Relaxed structures: Na6S5O

In Na6S5O, every S atom was replaced by Se or Te. Each began in the structure of Na6S5O, and the atoms and the lattice relaxed within its symmetry.

Na6Se5O (P31m), held on the lattice of Na6S5O, relaxed in PBEsol (VASP):
{"group": "P31m", "cell": {"a": 7.479, "c": 5.306}, "sites": [["Na", "3c", 0, 0.28, 0.0573], ["Na", "3c", 0, 0.6441, 0.5746], ["O", "1a", 0, 0, 0.8423], ["Se", "1a", 0, 0, 0.4891], ["Se", "2b", "1/3", "2/3", 0.3101], ["Se", "2b", "1/3", "2/3", 0.8264]]}
